Relaxed structures from a DFT study of interstitial Zn in Sc2O3 (Ia-3)

They can include metastable forms and reference structures, such as a clean host or a free molecule. Learned potentials proposed many of the starting structures, and made any amorphous part.

A periodic cell (O48Sc32Zn, charge +1, net moment 1 μB), relaxed in DD-RSH-CAM:
81
Lattice="0 0 -9.8336 0 9.8336 0 9.8336 0 0" pbc="T T T"
O 3.648 1.316 -8.955
O 6.311 3.63 -8.9
O 1.384 6.267 -8.882
O 8.389 8.487 -8.894
Zn 1.129 1.13 -8.71
O 8.967 1.309 -8.596
O 6.267 0.957 -8.455
O 0.887 3.647 -8.523
O 3.625 4.002 -8.461
O 5.852 6.295 -8.538
O 3.972 8.459 -8.52
O 1.242 8.966 -8.531
O 8.536 5.863 -8.45
Sc 4.949 2.468 -7.739
Sc 9.823 7.371 -7.718
Sc 7.743 0.002 -7.363
Sc 2.101 4.949 -7.37
Sc 7.024 4.924 -7.37
Sc 2.924 0 -7.304
Sc 4.93 7.365 -7.015
Sc 0.001 2.537 -6.915
O 8.532 4.008 -6.271
O 3.625 5.865 -6.296
O 6.224 8.898 -6.305
O 1.316 0.885 -6.193
O 4.002 1.378 -6.215
O 5.865 3.544 -6.215
O 0.939 6.311 -6.209
O 8.897 8.46 -6.209
O 8.46 1.319 -5.868
O 6.301 6.216 -5.861
O 1.379 3.625 -5.837
O 3.568 8.531 -5.832
Sc 4.938 0 -4.91
Sc 2.47 2.099 -4.891
Sc 7.366 2.824 -4.91
Sc 0.001 4.929 -4.901
Sc 4.917 4.917 -4.923
Sc 2.47 7.024 -4.916
Sc 7.374 7.725 -4.923
Sc 0.004 9.832 -4.889
O 6.295 1.302 -3.987
O 3.544 3.624 -3.975
O 8.448 6.201 -3.988
O 1.39 8.536 -3.977
O 0.958 1.385 -3.573
O 8.9 3.533 -3.616
O 3.978 6.3 -3.623
O 5.852 8.449 -3.637
O 3.63 0.939 -3.529
O 6.216 3.977 -3.539
O 1.302 5.851 -3.545
O 8.534 8.877 -3.515
Sc 9.832 7.335 -2.863
Sc 4.923 2.469 -2.815
Sc 2.825 4.928 -2.474
Sc 7.725 4.914 -2.466
Sc 2.123 9.823 -2.469
Sc 6.977 9.832 -2.503
Sc 0.004 2.476 -2.095
Sc 4.916 7.374 -2.115
O 8.488 0.946 -1.45
O 1.32 3.971 -1.379
O 6.203 5.851 -1.392
O 0.947 8.388 -1.352
O 3.631 8.896 -1.379
O 5.862 1.39 -1.302
O 4.009 3.567 -1.307
O 8.877 6.322 -1.306
O 6.325 8.533 -0.962
O 1.31 1.242 -0.872
O 8.461 3.63 -0.943
O 3.534 6.223 -0.941
Sc 9.543 9.541 -0.298
Sc 4.951 0.002 -0.007
Sc 7.372 2.122 -0.016
Sc 2.537 2.923 -0.005
Sc 4.93 4.938 -0.005
Sc 9.833 4.95 -0.003
Sc 7.336 6.975 -0.009
Sc 2.478 7.743 -0.003

A periodic cell (O48Sc32Zn), relaxed in DD-RSH-CAM:
81
Lattice="0 0 -9.8336 0 9.8336 0 9.8336 0 0" pbc="T T T"
Sc 2.469 7.752 -9.831
Sc 2.495 2.892 -9.739
O 3.763 1.349 -9
O 6.319 3.636 -8.902
O 1.389 6.285 -8.885
O 8.367 8.479 -8.896
Zn 1.107 1.111 -8.73
O 8.924 1.283 -8.641
O 1.198 8.924 -8.556
O 6.285 0.953 -8.451
O 0.841 3.762 -8.49
O 8.525 5.877 -8.456
O 5.837 6.3 -8.538
O 3.958 8.481 -8.523
O 3.623 4.013 -8.436
Sc 4.972 2.472 -7.748
Sc 9.822 7.38 -7.724
Sc 7.753 0.009 -7.371
Sc 7.036 4.925 -7.367
Sc 2.091 4.97 -7.366
Sc 2.892 0.101 -7.348
Sc 4.91 7.389 -7.016
Sc 0.1 2.495 -6.946
O 8.543 4.01 -6.278
O 3.627 5.878 -6.285
O 6.223 8.902 -6.309
O 4.013 1.403 -6.218
O 5.878 3.555 -6.213
O 0.938 6.319 -6.203
O 8.892 8.456 -6.206
O 1.349 0.841 -6.078
O 8.483 1.317 -5.882
O 6.297 6.223 -5.864
O 1.404 3.622 -5.826
O 3.561 8.542 -5.83
Sc 0.004 0 -4.872
Sc 4.925 0.001 -4.926
Sc 2.474 2.09 -4.87
Sc 7.388 2.822 -4.929
Sc 0.002 4.914 -4.914
Sc 4.919 4.919 -4.921
Sc 2.474 7.035 -4.914
Sc 7.371 7.725 -4.929
O 6.3 1.301 -4.002
O 3.555 3.626 -3.961
O 8.445 6.193 -3.998
O 1.383 8.524 -3.962
O 0.955 1.389 -3.555
O 8.904 3.529 -3.618
O 3.976 6.295 -3.615
O 5.843 8.446 -3.646
O 3.637 0.938 -3.521
O 6.224 3.975 -3.543
O 1.302 5.837 -3.54
O 8.524 8.861 -3.508
Sc 9.831 7.323 -2.87
Sc 4.926 2.472 -2.804
Sc 2.823 4.91 -2.45
Sc 7.725 4.909 -2.469
Sc 2.118 9.821 -2.46
Sc 6.97 9.83 -2.515
Sc 0.009 2.468 -2.086
Sc 4.91 7.37 -2.116
O 8.48 0.942 -1.47
O 1.318 3.957 -1.357
O 6.194 5.841 -1.395
O 0.944 8.367 -1.361
O 3.634 8.891 -1.383
O 5.877 1.383 -1.313
O 4.011 3.56 -1.296
O 8.861 6.33 -1.316
O 6.332 8.524 -0.978
O 1.284 1.197 -0.915
O 8.457 3.633 -0.948
O 3.531 6.222 -0.936
Sc 9.527 9.523 -0.315
Sc 4.967 0.002 -0.005
Sc 7.381 2.117 -0.017
Sc 4.915 4.925 -0.005
Sc 0.001 4.967 -0.003
Sc 7.324 6.968 -0.01

A periodic cell (O48Sc32Zn, charge -1, net moment 1 μB), relaxed in DD-RSH-CAM:
81
Lattice="0 0 -9.8336 0 9.8336 0 9.8336 0 0" pbc="T T T"
Sc 7.349 7.029 -9.83
Sc 2.459 7.716 -9.814
Sc 2.342 2.703 -9.711
O 3.632 1.265 -8.953
O 6.222 3.658 -8.912
O 1.362 6.202 -8.915
O 8.448 8.565 -8.917
O 8.568 1.707 -8.638
O 0.84 3.686 -8.58
O 4.091 8.398 -8.559
O 6.163 0.925 -8.476
O 8.507 5.864 -8.459
O 5.837 6.283 -8.543
O 3.558 3.941 -8.443
O 1.467 8.687 -8.304
Sc 4.92 2.447 -7.758
Sc 9.82 7.362 -7.708
Zn 0.772 0.52 -7.578
Sc 7.769 0.073 -7.394
Sc 2.074 4.91 -7.379
Sc 6.955 4.946 -7.386
Sc 3.129 9.764 -7.348
Sc 9.565 2.722 -7.223
Sc 4.964 7.346 -6.99
O 3.605 5.823 -6.299
O 6.251 8.896 -6.295
O 4.081 1.368 -6.212
O 5.835 3.545 -6.228
O 8.44 4.116 -6.243
O 0.937 6.269 -6.199
O 8.874 8.387 -6.16
O 1.662 0.389 -5.891
O 1.288 3.529 -5.912
O 8.456 1.375 -5.843
O 6.277 6.202 -5.838
O 3.678 8.442 -5.793
Sc 2.431 2.03 -4.939
Sc 7.345 2.832 -4.906
Sc 4.871 4.89 -4.92
Sc 9.826 4.91 -4.892
Sc 2.456 7.019 -4.903
Sc 7.381 7.717 -4.917
Sc 4.963 9.812 -4.891
Sc 9.82 9.814 -4.872
O 6.298 1.294 -3.973
O 3.491 3.596 -3.99
O 8.447 6.212 -3.962
O 1.378 8.476 -3.871
O 0.907 1.394 -3.611
O 8.857 3.55 -3.634
O 3.956 6.269 -3.616
O 5.861 8.435 -3.61
O 3.613 0.923 -3.534
O 6.168 3.972 -3.53
O 1.282 5.824 -3.521
O 8.532 8.871 -3.499
Sc 4.863 2.447 -2.819
Sc 9.828 7.372 -2.786
Sc 7.68 4.941 -2.475
Sc 7.009 9.826 -2.472
Sc 2.785 4.869 -2.442
Sc 2.094 9.822 -2.445
Sc 9.807 2.49 -2.135
Sc 4.892 7.357 -2.113
O 8.494 0.995 -1.433
O 5.8 1.348 -1.353
O 1.261 3.961 -1.381
O 6.167 5.855 -1.379
O 3.607 8.861 -1.389
O 3.942 3.505 -1.289
O 8.836 6.338 -1.302
O 0.91 8.468 -1.232
O 1.336 1.292 -0.998
O 8.398 3.684 -1
O 6.31 8.525 -0.971
O 3.497 6.193 -0.949
Sc 9.736 0.08 -0.069
Sc 7.245 2.209 -0.107
Sc 9.814 4.976 -0.057
Sc 4.84 4.903 -0.011
Sc 4.948 9.82 -0.027

A periodic cell (O48Sc32Zn, charge -2), relaxed in DD-RSH-CAM:
81
Lattice="0 0 -9.8336 0 9.8336 0 9.8336 0 0" pbc="T T T"
Sc 7.351 7.03 -9.828
Sc 2.463 7.721 -9.825
Sc 2.278 2.639 -9.62
O 3.677 1.267 -8.971
O 6.229 3.663 -8.915
O 1.365 6.209 -8.924
O 8.427 8.555 -8.936
O 8.595 1.716 -8.659
O 0.81 3.717 -8.552
O 4.113 8.403 -8.571
O 6.189 0.934 -8.485
O 8.504 5.878 -8.46
O 5.834 6.28 -8.542
O 3.546 3.931 -8.436
O 1.507 8.674 -8.313
Sc 4.937 2.449 -7.766
Sc 9.818 7.416 -7.71
Zn 0.771 0.485 -7.548
Sc 7.807 0.068 -7.386
Sc 2.057 4.921 -7.382
Sc 6.966 4.952 -7.387
Sc 3.138 9.795 -7.376
Sc 9.588 2.659 -7.193
Sc 4.964 7.356 -6.992
O 8.446 4.11 -6.253
O 3.601 5.822 -6.301
O 6.239 8.89 -6.29
O 4.105 1.377 -6.219
O 5.832 3.557 -6.232
O 0.941 6.28 -6.2
O 8.823 8.303 -6.13
O 1.713 0.384 -5.871
O 1.288 3.532 -5.894
O 8.378 1.377 -5.806
O 6.268 6.197 -5.836
O 3.677 8.437 -5.795
Sc 2.437 2.03 -4.945
Sc 7.334 2.841 -4.909
Sc 4.864 4.893 -4.923
Sc 9.821 4.914 -4.9
Sc 2.458 7.019 -4.904
Sc 7.361 7.706 -4.902
Sc 4.961 9.812 -4.899
Sc 9.816 9.806 -4.949
O 6.284 1.301 -3.963
O 3.491 3.598 -3.991
O 8.44 6.205 -3.955
O 1.374 8.466 -3.883
O 0.895 1.395 -3.634
O 8.852 3.556 -3.635
O 3.955 6.269 -3.614
O 5.846 8.443 -3.604
O 3.608 0.925 -3.535
O 6.162 3.98 -3.529
O 1.277 5.819 -3.518
O 8.528 8.871 -3.503
Sc 4.859 2.449 -2.816
Sc 9.822 7.385 -2.786
Sc 7.679 4.943 -2.472
Sc 2.078 9.823 -2.462
Sc 7.021 9.832 -2.478
Sc 2.78 4.856 -2.429
Sc 9.812 2.486 -2.147
Sc 4.891 7.359 -2.112
O 8.502 1 -1.43
O 5.81 1.349 -1.356
O 1.256 3.955 -1.365
O 6.163 5.855 -1.379
O 3.609 8.865 -1.4
O 3.973 3.524 -1.305
O 8.834 6.34 -1.304
O 0.913 8.472 -1.233
O 1.342 1.294 -1.028
O 8.396 3.688 -1.005
O 3.498 6.193 -0.951
O 6.314 8.524 -0.984
Sc 7.255 2.207 -0.109
Sc 9.758 0.113 -0.015
Sc 4.829 4.893 -0.012
Sc 9.815 4.982 -0.046
Sc 4.97 9.819 -0.031
